NbV2As (Ama2)

This crystal was built from V3As (Pm-3n) by replacing 33.3% of the V by Nb in an ordered pattern.

We optimised the atoms and lattice with plane-wave PBEsol, keeping the symmetry. For comparison we relaxed it with the machine-learned potential PET-OMAD-S and r2SCAN.

Computing times, on virtual CPUs of a shared Intel Xeon (Granite Rapids) server
Method | k-points | One run
PBEsol | 8×8×8 | 2.9 min on 1 CPU
r2SCAN | 8×8×8 | 3 min on 1 CPU
HSE06 | 4×4×4 | 2.9 min on 2 CPUs
PET-OMAD-S | n/a | under 1 s on 1 CPU
One run is the wall time to compute the 8-atom cell from scratch, at fixed geometry with those k-points, plus any analysis of its bands, orbitals and charges, which differs between methods.

The density of states is a broadened average over interpolated bands, and can be 20% or more from the value at the Fermi level itself.

The crystal is orthorhombic (Ama2). Its primitive cell in POSCAR format:
NbV2As
1.0
0 -3.4164 3.4205
0 3.4164 3.4205
-4.8138 0 0
Nb V As
2 4 2
Direct
0.5007 0.2525 0
0.7525 0.0007 0.5
0.5013 0.7506 0
0.2506 0.0013 0.5
0.9987 0.4987 0.25
0.9987 0.4987 0.75
0.4895 0.5081 0.5
0.0081 0.9895 0

At 0 K, PET-OMAD-S finds no imaginary vibration in a supercell of 64 atoms.

Property | Method and value
Formation energy (eV/atom) | PBEsol gives −0.426, PET-OMAD-S gives −0.398, r2SCAN gives −0.435
Volume per atom (Å³) | PBEsol gives 14.06, PET-OMAD-S gives 14.13, r2SCAN gives 14.38
Bulk modulus (GPa) | PET-OMAD-S gives 178
Density of states within 0.4 eV of E_F (states/eV per atom) | PBEsol gives 0.67, r2SCAN gives 0.61

It has no band gap in PBEsol, and the states at the Fermi level are mainly V d.